Relaxed structures: GeSe

In GeSe, one Ge atom in 16 was replaced by Li, Cu or Zn. All runs used one cell of 32 atoms, in which the atoms and the lattice relaxed.

Cu substituting for Ge in GeSe (Pnma), 1 in 16, relaxed in r2SCAN+rVV10 (our DFT code):
32
Lattice="-0.001 0 -9.0976 -0.0005 -7.5724 -4.5488 -11.0298 0 -0.0014" pbc="T T T"
Cu -9.087 -6.626 -12.516
Ge -4.158 -6.626 -11.908
Se -1.658 -6.626 -11.351
Se -9.455 -4.638 -11.395
Ge -6.97 -4.686 -10.856
Ge -1.398 -4.742 -9.647
Ge -1.394 -0.949 -9.618
Se -7.154 -6.626 -9.167
Se -3.893 -4.735 -9.062
Se -7.144 -2.796 -9.142
Se -3.887 -0.949 -9.058
Ge -9.621 -6.626 -8.629
Ge -9.644 -2.844 -8.6
Ge -4.141 -6.626 -7.36
Ge -4.146 -2.845 -7.361
Se -9.418 -4.755 -6.928
Se -1.657 -6.626 -6.778
Se -1.655 -2.845 -6.781
Se -9.455 -1.041 -6.846
Ge -6.931 -4.736 -6.353
Ge -6.969 -0.993 -6.307
Ge -1.394 -4.73 -5.069
Ge -1.397 -0.938 -5.098
Se -7.164 -6.626 -4.737
Se -7.143 -2.883 -4.593
Se -3.886 -4.73 -4.51
Se -3.893 -0.944 -4.513
Ge -9.643 -2.835 -4.051
Ge -4.146 -2.834 -2.812
Se -9.417 -0.924 -2.38
Se -1.655 -2.834 -2.232
Ge -6.931 -0.944 -1.804

Cu substituting for Ge in GeSe (Pnma), 1 in 16, relaxed in rVV10 (our DFT code):
32
Lattice="-0.0338 0 -9.0186 -0.0169 -7.8635 -4.5093 -11.2888 0 -0.0411" pbc="T T T"
Cu -9.396 -6.881 -12.314
Ge -4.275 -6.881 -11.889
Se -1.689 -6.881 -11.417
Se -9.746 -4.828 -11.213
Ge -7.171 -4.873 -10.712
Ge -1.479 -4.927 -9.665
Se -4.053 -4.921 -9.117
Se -4.052 -0.986 -9.124
Se -7.319 -6.881 -8.988
Se -7.308 -2.912 -8.97
Ge -9.873 -6.881 -8.497
Ge -9.89 -2.963 -8.487
Ge -4.233 -6.881 -7.366
Ge -4.242 -2.953 -7.38
Se -1.667 -6.881 -6.857
Se -1.671 -2.955 -6.869
Se -9.701 -4.931 -6.761
Se -9.729 -1.069 -6.703
Ge -7.141 -4.924 -6.25
Ge -7.154 -1.025 -6.203
Ge -1.462 -0.971 -5.156
Ge -1.46 -4.916 -5.104
Se -7.358 -6.881 -4.588
Se -4.035 -4.912 -4.615
Se -4.036 -0.976 -4.608
Se -7.291 -2.985 -4.461
Ge -9.873 -2.935 -3.978
Ge -4.225 -2.944 -2.871
Se -1.654 -2.943 -2.359
Se -9.684 -0.967 -2.251
Ge -7.125 -0.974 -1.741
Ge -1.443 -0.982 -0.594

Cu substituting for Ge in GeSe (Pnma), 1 in 16, relaxed in LDA (CP2K):
32
Lattice="-0.0097 0 -8.4919 -0.0049 -7.6195 -4.246 -10.7456 0 -0.0119" pbc="T T T"
Cu -8.908 -6.667 -11.638
Ge -4.109 -6.667 -11.138
Se -1.57 -6.667 -10.743
Se -9.283 -4.678 -10.528
Ge -6.775 -4.729 -10.126
Ge -1.342 -4.776 -9.032
Ge -1.335 -0.959 -8.977
Se -3.866 -4.772 -8.575
Se -3.857 -0.956 -8.591
Se -6.916 -6.667 -8.43
Se -6.904 -2.821 -8.43
Ge -9.416 -6.667 -8.042
Ge -9.438 -2.88 -8.022
Ge -4.051 -6.667 -6.862
Ge -4.079 -2.862 -6.886
Se -1.558 -2.861 -6.456
Se -1.544 -6.667 -6.443
Se -9.238 -4.781 -6.342
Se -9.279 -1.037 -6.282
Ge -6.733 -4.765 -5.942
Ge -6.77 -0.985 -5.88
Ge -1.337 -0.939 -4.786
Ge -1.33 -4.755 -4.731
Se -6.903 -6.667 -4.327
Se -3.852 -4.759 -4.345
Se -3.861 -0.943 -4.329
Se -6.899 -2.894 -4.184
Ge -9.433 -2.835 -3.776
Ge -4.074 -2.853 -2.641
Se -1.553 -2.853 -2.21
Se -9.233 -0.934 -2.096
Ge -6.728 -0.95 -1.696

Zn substituting for Ge in GeSe (Pnma), 1 in 16, relaxed in r2SCAN+rVV10 (our DFT code):
32
Lattice="0.0223 0 -9.1466 0.0112 -7.6025 -4.5733 -11.0384 0 0.0281" pbc="T T T"
Zn -9.02 -6.652 -12.691
Ge -4.112 -6.652 -11.976
Se -1.624 -6.652 -11.393
Se -9.447 -4.679 -11.438
Ge -6.927 -4.709 -10.855
Ge -1.384 -4.757 -9.692
Ge -1.376 -0.95 -9.679
Se -7.169 -6.652 -9.186
Se -7.164 -2.822 -9.172
Se -3.878 -4.752 -9.107
Se -3.853 -0.956 -9.099
Ge -9.656 -6.652 -8.597
Ge -9.67 -2.868 -8.598
Ge -4.139 -6.652 -7.411
Ge -4.128 -2.855 -7.405
Se -9.396 -4.77 -6.892
Se -9.458 -1.023 -6.865
Se -1.658 -6.652 -6.813
Se -1.643 -2.86 -6.806
Ge -6.901 -4.705 -6.389
Ge -6.938 -0.993 -6.282
Ge -1.387 -4.752 -5.106
Ge -1.395 -0.945 -5.119
Se -7.012 -6.652 -4.764
Se -7.175 -2.879 -4.598
Se -3.864 -4.746 -4.526
Se -3.89 -0.95 -4.534
Ge -9.681 -2.834 -4.025
Ge -4.139 -2.846 -2.831
Se -9.407 -0.932 -2.319
Se -1.654 -2.842 -2.233
Ge -6.913 -0.997 -1.815

Zn substituting for Ge in GeSe (Pnma), 1 in 16, relaxed in rVV10 (our DFT code):
32
Lattice="0.0183 0 -9.0532 0.0092 -7.888 -4.5266 -11.3101 0 0.0223" pbc="T T T"
Zn -9.256 -6.902 -12.503
Ge -4.195 -6.902 -11.898
Se -1.623 -6.902 -11.4
Se -9.711 -4.874 -11.248
Ge -7.105 -4.888 -10.703
Ge -1.442 -4.94 -9.649
Ge -1.437 -0.993 -9.607
Se -4.012 -4.936 -9.111
Se -3.997 -0.993 -9.11
Se -7.318 -6.902 -8.997
Se -7.315 -2.935 -8.988
Ge -9.89 -6.902 -8.459
Ge -9.899 -2.977 -8.477
Ge -4.205 -6.902 -7.362
Ge -4.212 -2.963 -7.373
Se -1.647 -6.902 -6.823
Se -1.652 -2.964 -6.84
Se -9.668 -4.945 -6.718
Se -9.72 -1.042 -6.721
Ge -7.101 -4.889 -6.289
Ge -7.114 -1.028 -6.176
Ge -1.446 -4.923 -5.08
Ge -1.451 -0.976 -5.123
Se -7.159 -6.902 -4.621
Se -4.006 -4.923 -4.584
Se -4.022 -0.98 -4.585
Se -7.324 -2.981 -4.462
Ge -9.908 -2.939 -3.951
Ge -4.222 -2.953 -2.847
Se -1.661 -2.952 -2.313
Se -9.677 -0.971 -2.192
Ge -7.111 -1.027 -1.762

Zn substituting for Ge in GeSe (Pnma), 1 in 16, relaxed in LDA (CP2K):
32
Lattice="0.0158 0 -8.5479 0.0079 -7.6431 -4.274 -10.7336 0 0.0191" pbc="T T T"
Zn -8.864 -6.688 -11.896
Ge -4.042 -6.688 -11.172
Se -1.522 -6.688 -10.76
Se -9.23 -4.716 -10.628
Ge -6.686 -4.744 -10.174
Ge -1.308 -4.787 -9.054
Ge -1.316 -0.973 -9.002
Se -3.827 -4.785 -8.593
Se -3.817 -0.963 -8.591
Se -6.931 -6.688 -8.505
Se -6.925 -2.847 -8.505
Ge -9.447 -6.688 -8.052
Ge -9.456 -2.892 -8.054
Ge -4.049 -6.688 -6.891
Ge -4.069 -2.874 -6.904
Se -1.548 -6.688 -6.419
Se -9.185 -4.799 -6.35
Se -1.557 -2.873 -6.447
Se -9.238 -1.016 -6.354
Ge -6.67 -4.741 -6.003
Ge -6.694 -0.989 -5.9
Ge -1.316 -0.946 -4.78
Ge -1.324 -4.759 -4.728
Se -6.75 -6.688 -4.377
Se -3.825 -4.77 -4.317
Se -3.835 -0.947 -4.319
Se -6.933 -2.885 -4.231
Ge -9.464 -2.84 -3.78
Ge -4.077 -2.858 -2.63
Se -1.565 -2.859 -2.173
Se -9.193 -0.933 -2.077
Ge -6.678 -0.991 -1.729
